Relaxed structures: Sr2TiO4

In Sr2TiO4, one Sr atom in 10 was replaced by Ca or Bi. All runs used one cell of 35 atoms, in which the atoms and the lattice relaxed.

Ca substituting for Sr in Sr2TiO4 (I4/mmm), 1 in 10, relaxed in r2SCAN (VASP):
{"group": "I4", "cell": {"a": 8.692, "c": 12.552}, "sites": [["Ca", "2a", 0, 0, 0.756], ["O", "2a", 0, 0, 0.2432], ["O", "2a", 0, 0, 0.564], ["O", "4b", 0, 0.5, 0.3984], ["O", "8c", 0.0987, 0.2993, 0.0579], ["O", "8c", 0.0991, 0.8018, 0.8987], ["O", "8c", 0.0996, 0.2962, 0.7416], ["O", "8c", 0.1007, 0.8005, 0.4007], ["Sr", "2a", 0, 0, 0.0452], ["Sr", "8c", 0.0992, 0.2985, 0.5459], ["Sr", "8c", 0.1015, 0.3002, 0.2545], ["Ti", "2a", 0, 0, 0.4003], ["Ti", "8c", 0.0991, 0.299, 0.8994]]}

Ca substituting for Sr in Sr2TiO4 (I4/mmm), 1 in 10, relaxed in PBEsol (VASP):
{"group": "I4", "cell": {"a": 8.652, "c": 12.46}, "sites": [["Ca", "2a", 0, 0, 0.9556], ["O", "2a", 0, 0, 0.4427], ["O", "2a", 0, 0, 0.7648], ["O", "4b", 0, 0.5, 0.0984], ["O", "8c", 0.0987, 0.2992, 0.2584], ["O", "8c", 0.0991, 0.8018, 0.0986], ["O", "8c", 0.0999, 0.2965, 0.941], ["O", "8c", 0.1007, 0.8005, 0.6009], ["Sr", "2a", 0, 0, 0.245], ["Sr", "8c", 0.0993, 0.2986, 0.7457], ["Sr", "8c", 0.1015, 0.3001, 0.4547], ["Ti", "2a", 0, 0, 0.6004], ["Ti", "8c", 0.0991, 0.299, 0.0994]]}

Bi substituting for Sr in Sr2TiO4 (I4/mmm), 1 in 10, spin-polarized, relaxed in r2SCAN (VASP):
35
Lattice="-7.8089 3.9115 -0.0191 -3.905 -7.824 0.0391 5.8566 1.9248 6.2998" pbc="T T T"
O -5.899 -3.913 0.061
O -1.963 -3.938 0.051
O -3.938 -1.953 0.087
O -1.964 0.004 0.147
Ti -0.017 0.005 0.143
O -7.797 1.96 0.055
Ti -3.917 0.004 0.151
Sr -1.935 -5.851 1.812
Sr -5.922 -1.967 1.79
Sr -1.964 -2.033 1.804
Sr -5.864 1.966 1.84
Sr -1.964 2.034 1.832
O -3.915 -3.967 2.045
O -7.777 -0.019 1.995
O -3.985 0.029 2.049
O 0.069 0.029 2.032
O -7.869 -3.878 2.174
O -6.138 -2.161 4.266
O -1.937 -1.991 4.291
O 1.869 -2.008 4.347
O 2.202 1.786 4.263
O -1.918 1.889 4.307
Bi -3.937 4.183 4.324
Sr 0.018 -3.953 4.519
Sr -4.001 -3.948 4.528
Sr 0.039 -0.01 4.513
Sr -3.906 0.081 4.514
O -3.931 -1.974 6.237
Ti -1.968 -1.982 6.163
O 0.023 1.935 6.238
O 1.934 -3.968 6.289
Ti 1.945 -1.978 6.314
O -1.962 -0.05 6.305
Ti -1.967 1.943 6.29
O 1.931 3.884 6.283

Bi substituting for Sr in Sr2TiO4 (I4/mmm), 1 in 10, spin-polarized, relaxed in PBEsol (VASP):
35
Lattice="-7.7713 3.8914 -0.0163 -3.8856 -7.7826 0.0323 5.8285 1.9193 6.2526" pbc="T T T"
Ti -3.894 -3.883 0.016
O -5.868 -3.892 0.052
O -1.953 -3.913 0.053
O -3.917 -1.941 0.089
Ti -3.9 0.006 0.147
O -1.954 0.008 0.147
Ti -0.015 0.007 0.141
O -7.763 1.951 0.063
Sr -1.923 -5.828 1.797
Sr -5.899 -1.959 1.776
Sr -1.955 -2.019 1.783
Sr -5.831 1.96 1.822
Sr -1.959 2.026 1.814
O -3.898 -3.952 2.03
O -7.735 -0.024 1.988
O -3.97 0.034 2.039
O 0.073 0.035 2.024
O -7.83 -3.871 2.146
O -6.096 -2.149 4.231
O -1.924 -1.97 4.242
O 2.183 1.778 4.232
O 1.873 -1.979 4.303
O -1.924 1.897 4.268
Bi -3.918 4.138 4.31
Sr -3.992 -3.919 4.491
Sr 0.019 -3.94 4.483
Sr 0.045 -0.005 4.481
Sr -3.885 0.092 4.482
Ti -1.958 -1.967 6.105
O 1.927 -3.938 6.23
O -3.91 -1.956 6.184
Ti -1.957 1.936 6.25
O 0.018 1.931 6.187
O -1.965 -3.914 6.26
O -1.951 -0.042 6.255
